HfZrPdPtSi2 (Pmc21)

HfZrPdPtSi2 was built from HfZrPt2Si2 (Pmc21; itself made from HfPtSi by substitution) by replacing 50% of the Pt by Pd in an ordered pattern.

PBEsol: plane-wave DFT (VASP), gave the structure
MACE-MPA-0: machine-learned potential, relaxed for itself

Computing times, on virtual CPUs of a shared server
Method | k-points | One run
PBEsol (VASP) | 6×3×4 | 2.9 min on 1 CPU
r2SCAN0 (VASP) | 4×2×2 | 8.9 min on 8 CPUs
MACE-MPA-0 | n/a | under 1 s on 1 CPU
One run is the wall time to compute the 12-atom cell from scratch, at fixed geometry with those k-points, plus any analysis of its bands, orbitals and charges, which differs between methods.

Orthorhombic, Pmc21 (No. 26), with a = 3.866 Å, b = 7.534 Å, c = 6.552 Å
Si 2b (1/2, 0.127, 0.238), 2a (0, 0.627, 0.261)
Zr 2b (1/2, 0.429, 0.474)
Hf 2a (0, 0.072, 0.526)
Pt 2b (1/2, 0.185, 0.856)
Pd 2a (0, 0.310, 0.144)

Property | PBEsol | MACE-MPA-0
Formation energy (eV/atom) | −1.140 | −1.066
Volume per atom (Å³) | 15.90 | 16.43
Bulk modulus (GPa) | n/a | 184

It has no band gap in PBEsol.

At 0 K, MACE-MPA-0 finds no imaginary vibration in a supercell of 48 atoms. Its PBEsol energy of mixing from HfZrPt2Si2 and HfZrPd2Si2 in the Pmc21 structure is −5 meV/atom.